Relaxed structures: Ti2ReRu

Films of Ti2ReRu with (110) faces were cut to different thicknesses. Each has the bulk's composition, and bare surfaces. The in-plane lattice was held at the bulk's, and all atoms relaxed.

The (110) surface of Ti2ReRu (Fm-3m), 4.4 Å film, relaxed in PBE (VASP):
8
Lattice="4.3815 0 0 0 6.1964 0 0 0 15.1919" pbc="T T F"
Ru 2.191 0 6.619
Ti 0 1.556 6.558
Re 2.191 3.098 6.605
Ti 0 4.641 6.558
Re 0 0 8.587
Ti 2.191 1.542 8.634
Ru 0 3.098 8.573
Ti 2.191 4.654 8.634

The (110) surface of Ti2ReRu (Fm-3m), 6.6 Å film, relaxed in PBE (VASP):
12
Lattice="4.3815 0 0 0 6.1964 0 0 0 17.3837" pbc="T T F"
Ti 0 1.548 6.539
Ti 0 4.649 6.539
Ru 2.191 0 6.599
Re 2.191 3.098 6.561
Re 0 0 8.692
Ti 2.191 1.563 8.692
Ru 0 3.098 8.692
Ti 2.191 4.634 8.692
Ru 2.191 0 10.784
Ti 0 1.548 10.845
Re 2.191 3.098 10.822
Ti 0 4.649 10.845

The (110) surface of Ti2ReRu (Fm-3m), 8.8 Å film, relaxed in PBE (VASP):
16
Lattice="4.3815 0 0 0 6.1964 0 0 0 19.5756" pbc="T T F"
Ru 2.191 0 6.586
Ti 0 1.553 6.554
Re 2.191 3.098 6.569
Ti 0 4.643 6.554
Re 0 0 8.689
Ti 2.191 1.559 8.679
Ru 0 3.098 8.7
Ti 2.191 4.638 8.679
Ru 2.191 0 10.876
Ti 0 1.54 10.896
Re 2.191 3.098 10.886
Ti 0 4.657 10.896
Re 0 0 13.006
Ti 2.191 1.545 13.021
Ru 0 3.098 12.989
Ti 2.191 4.652 13.021
